Relaxed structures: SiC

Films of SiC with (110) faces were cut to different thicknesses. Hydrogen caps every broken bond. The in-plane lattice was held at the bulk's, and all atoms relaxed.

The (110) surface of SiC (F-43m), 10.8 Å film, hydrogen-capped, relaxed in PBEsol (VASP):
18
Lattice="3.0824 0 0 0 4.3591 0 0 0 24.6476" pbc="T T F"
H 1.541 3.015 6.468
H 0 0.476 6.821
C 0 1.109 7.731
Si 1.541 2.166 7.714
C 1.541 3.266 9.24
Si 0 4.351 9.244
C 0 1.085 10.783
Si 1.541 2.174 10.783
C 1.541 3.265 12.324
Si 0 4.355 12.324
C 0 1.085 13.865
Si 1.541 2.174 13.865
C 1.541 3.266 15.407
Si 0 4.351 15.404
C 0 1.109 16.917
Si 1.541 2.166 16.933
H 0 0.476 17.827
H 1.541 3.015 18.18

The (110) surface of SiC (F-43m), 13.9 Å film, hydrogen-capped, relaxed in PBEsol (VASP):
22
Lattice="3.0824 0 0 0 4.3591 0 0 0 27.7299" pbc="T T F"
H 1.541 3.016 6.467
H 0 0.477 6.821
C 0 1.11 7.731
Si 1.541 2.166 7.714
C 1.541 3.267 9.24
Si 0 4.352 9.244
C 0 1.086 10.783
Si 1.541 2.175 10.782
C 1.541 3.266 12.323
Si 0 4.356 12.324
C 0 1.086 13.865
Si 1.541 2.176 13.865
C 1.541 3.266 15.407
Si 0 4.356 15.406
C 0 1.086 16.947
Si 1.541 2.175 16.948
C 1.541 3.267 18.49
Si 0 4.352 18.486
C 0 1.11 19.999
Si 1.541 2.166 20.016
H 0 0.477 20.909
H 1.541 3.016 21.263
